Relaxed structures: Ge3Si5

The amount of Al in Ge3Si5 was varied, by putting it in place of one Ge atom (site 3 of 3) in cells of 32 and 16 atoms. In each cell the atoms and the lattice relaxed.

Ge3Si5 (Cm), relaxed in PBE (GPAW):
{"group": "Cm", "cell": {"a": 13.067, "b": 3.95, "c": 6.823, "beta": 100.04}, "sites": [["Ge", "2a", 0.1249, 0.5, 0.8819], ["Ge", "2a", 0.1847, 0.5, 0.5566], ["Ge", "2a", 0.3778, 0.5, 0.6245], ["Si", "2a", 0.1227, 0, 0.3676], ["Si", "2a", 0.1902, 0, 0.0683], ["Si", "2a", 0.3749, 0, 0.1267], ["Si", "2a", 0.4364, 0, 0.8187], ["Si", "2a", 0.4384, 0.5, 0.3058]]}

Ge3Si5 (Cm), relaxed in LDA (CP2K):
{"group": "Cm", "cell": {"a": 12.795, "b": 3.867, "c": 6.678, "beta": 100.06}, "sites": [["Ge", "2a", 0.1249, 0.5, 0.8804], ["Ge", "2a", 0.1854, 0.5, 0.558], ["Ge", "2a", 0.3772, 0.5, 0.6247], ["Si", "2a", 0.1233, 0, 0.3696], ["Si", "2a", 0.1894, 0, 0.0668], ["Si", "2a", 0.3749, 0, 0.1261], ["Si", "2a", 0.4367, 0, 0.817], ["Si", "2a", 0.4382, 0.5, 0.3075]]}

Al substituting for Ge (site 3 of 3) in Ge3Si5 (Cm), 8.33% Al, relaxed in PBE (GPAW):
32
Lattice="-6.5421 -5.9298 -0.0138 -5.3689 1.9788 -6.7447 7.712 -1.9707 -6.7082" pbc="T T T"
Ge 0.577 -1.967 -12.645
Si -3.589 -3.953 -12.257
Ge -3.045 -5.915 -10.952
Al -3.048 -1.969 -10.937
Ge -0.614 -1.969 -10.463
Si 0.017 -3.934 -9.207
Si 0.023 -0.001 -9.211
Si -4.19 -5.905 -8.796
Si 2.343 -3.959 -8.77
Si -4.215 -1.974 -8.767
Si -3.578 -3.938 -7.575
Si 2.945 -1.96 -7.59
Si -3.592 0.004 -7.59
Si -1.23 -3.947 -7.187
Si -7.793 -1.973 -7.195
Si 5.285 -1.982 -7.174
Si -1.246 0.01 -7.204
Ge -7.134 -3.951 -5.951
Ge -0.598 -5.938 -5.943
Ge -0.59 -1.955 -5.949
Si -4.746 -3.953 -5.505
Si 1.789 -1.969 -5.518
Si -4.747 0.002 -5.513
Ge -4.21 -5.934 -4.224
Ge -4.207 -1.973 -4.212
Ge -8.316 -3.945 -3.762
Ge -1.761 -1.982 -3.752
Ge -1.768 -5.931 -3.745
Si -1.17 -3.954 -2.459
Si -1.176 0.003 -2.481
Si -5.38 -5.938 -2.08
Si -4.763 -3.973 -0.868

Al substituting for Ge (site 3 of 3) in Ge3Si5 (Cm), 8.33% Al, relaxed in LDA (CP2K):
32
Lattice="-6.4142 -5.8006 -0.0086 -5.2593 1.9362 -6.601 7.566 -1.9275 -6.574" pbc="T T T"
Ge 0.581 -1.924 -12.375
Si -3.523 -3.874 -11.996
Ge -2.967 -5.786 -10.72
Al -2.965 -1.925 -10.702
Ge -0.588 -1.926 -10.259
Si 0.019 -3.849 -9.027
Si 0.026 0.001 -9.03
Si -4.097 -5.774 -8.623
Si 2.307 -3.875 -8.602
Si -4.132 -1.931 -8.586
Si -3.501 -3.852 -7.406
Si 2.892 -1.916 -7.432
Si -3.515 0.007 -7.424
Si -1.193 -3.859 -7.029
Si -7.629 -1.931 -7.03
Si 5.192 -1.94 -7.021
Si -1.209 0.011 -7.047
Ge -0.588 -5.808 -5.808
Ge -6.99 -3.866 -5.811
Ge -0.579 -1.91 -5.813
Si -4.654 -3.868 -5.376
Si 1.748 -1.919 -5.402
Si -4.653 0.003 -5.386
Ge -4.117 -5.803 -4.13
Ge -4.113 -1.93 -4.12
Ge -1.74 -5.802 -3.676
Ge -8.157 -3.858 -3.69
Ge -1.733 -1.938 -3.683
Si -1.157 -3.867 -2.417
Si -1.159 0.004 -2.44
Si -5.271 -5.809 -2.046
Si -4.669 -3.887 -0.841

Al substituting for Ge (site 3 of 3) in Ge3Si5 (Cm), 16.7% Al, relaxed in PBE (GPAW):
16
Lattice="6.5667 -1.9689 0.0112 -1.1846 3.9305 6.7502 -1.1848 -3.9456 6.759" pbc="T T T"
Al 1.166 -0.001 2.562
Ge 3.61 -0.009 3.002
Si 4.221 -1.962 4.298
Si -0.02 -0.014 4.701
Si 0.597 -1.961 5.908
Si 0.604 1.953 5.899
Si 2.942 -1.983 6.293
Si 2.964 1.966 6.292
Ge 3.616 -3.934 7.577
Ge 3.606 -0.015 7.556
Si -0.566 -1.987 7.963
Si -0.574 1.96 7.957
Ge -0.026 -0.009 9.28
Ge 2.428 -0.008 9.756
Si 3.04 -1.988 11.035
Si -1.188 -0.009 11.443

Al substituting for Ge (site 3 of 3) in Ge3Si5 (Cm), 16.7% Al, relaxed in LDA (CP2K):
16
Lattice="6.439 -1.9285 0.01 -1.1629 3.849 6.6066 -1.1637 -3.8678 6.6175" pbc="T T T"
Al 1.161 0 2.509
Ge 3.548 -0.009 2.928
Si 4.13 -1.925 4.193
Si -0.024 -0.017 4.6
Si 0.585 -1.924 5.788
Si 0.591 1.914 5.777
Si 2.888 -1.944 6.169
Si 2.913 1.924 6.167
Ge 3.542 -3.855 7.421
Ge 3.528 -0.017 7.403
Si -0.567 -1.943 7.803
Si -0.577 1.911 7.797
Ge -0.019 -0.011 9.084
Ge 2.371 -0.012 9.54
Si 2.973 -1.949 10.789
Si -1.164 -0.011 11.191
